Crystal record: CoPb2 (I4/mcm)

This crystal was derived from CoSn2 (I4/mcm) by replacing Sn by Pb.

Method
Our DFT code relaxed the cell in r2SCAN, with our DFT code's soft PAW datasets, plane waves to 500 eV, Gaussian smearing of 0.1 eV. A copy was also relaxed with the hybrid HSE06 (our DFT code), PBEsol (our DFT code) and the machine-learned potential PET-OMat-S.

Computing times, on virtual CPUs of a shared AMD EPYC server
Method | k-points | One run
r2SCAN (our DFT code) | 9×9×9 | 50 s on 1 CPU
PBEsol (our DFT code) | 9×9×9 | 34 s on 1 CPU
r2SCAN (our DFT code, second run) | 9×9×9 | 31 s on 1 CPU
SCAN+rVV10 (VASP) | 9×9×9 | not given
HSE06 (our DFT code) | 7×7×7 | 34 s on 6 CPUs
PET-OMat-S | n/a | under 1 s on 1 CPU
PBEsol+DMFT (w2dynamics) | 8×8×8 | not given
One run is the wall time to compute the 6-atom cell from scratch, at fixed geometry with those k-points, plus any analysis of its bands, orbitals and charges, which differs between methods. DMFT's k-points and times are for primitive cells, which can have fewer atoms, and one run covers its bands and all the iterations of its loop.

A machine-learned potential finds that this structure, once disturbed, distorts and gains at least 8 meV per atom. The properties listed below are for a state with no moment on Co. HSE06 tends to make a metal's bands too wide and its moments too large, so a GGA is often nearer to measurement. The density of states is a broadened average over interpolated bands, and can be 20% or more from the value at the Fermi level itself.

Properties
Property | r2SCAN | HSE06 | PBEsol | PET-OMat-S
Formation energy (eV/atom) | 0.391 | 0.518 | 0.264 | 0.297
Volume per atom (Å³) | 20.65 | 20.32 | 20.15 | 21.79
Bulk modulus (GPa) | n/a | n/a | 89 | 48
Density of states within 0.4 eV of E_F (states/eV per atom) | 0.85 | 0.47 | 0.91 | n/a
Shear modulus (GPa) | n/a | n/a | 37 | 23
Debye temperature from elasticity (K) | n/a | n/a | 206 | 163

It has no band gap in r2SCAN, and the states at the Fermi level are mainly Co d and Pb p. It has none in HSE06 either. Dynamical mean-field theory (PBEsol+DMFT in w2dynamics; U = 7.3 eV and J = 0.88 eV on Co d) describes the paramagnet at 600 K. Such results depend on U and J. The paramagnet is a Fermi liquid. It has a mass enhancement of 1.7 and no large unscreened d moment.

Stability
At 0 K, r2SCAN finds no imaginary vibration at the zone centre, though PET-OMat-S finds it unstable, with imaginary vibration at the zone centre (down to 29i cm⁻¹). In r2SCAN it is unstable against its elements.

Structure
The crystal is tetragonal, I4/mcm (No. 140), with a = 6.613 Å, c = 5.666 Å. Its sites are Co 4a (0, 0, 1/4); Pb 8h (0.331, 0.169, 0).